Relaxed structures: WNiSi

In WNiSi, every Ni atom was replaced by Co or Pt. Each began in the structure of WNiSi, and the atoms and the lattice relaxed within its symmetry.

WCoSi (Amm2), relaxed in PBE (VASP):
{"group": "Amm2", "cell": {"a": 7.567, "b": 4.843, "c": 8.097}, "sites": [["Co", "2a", 0, 0, 0.8529], ["Co", "2b", 0.5, 0, 0.1675], ["Co", "4e", 0.5, 0.2393, 0.4088], ["Si", "4c", 0.2684, 0, 0.9903], ["Si", "4d", 0, 0.2419, 0.5973], ["W", "4c", 0.1892, 0, 0.3334], ["W", "4c", 0.3182, 0, 0.66]]}

WPtSi (Amm2), held on the lattice of WNiSi, relaxed in PBE (VASP):
{"group": "Amm2", "cell": {"a": 7.67, "b": 4.846, "c": 8.096}, "sites": [["Pt", "2a", 0, 0, 0.8473], ["Pt", "2b", 0.5, 0, 0.1639], ["Pt", "4e", 0.5, 0.2482, 0.4099], ["Si", "4c", 0.253, 0, 0.0035], ["Si", "4d", 0, 0.2404, 0.594], ["W", "4c", 0.1756, 0, 0.334], ["W", "4c", 0.2941, 0, 0.6531]]}
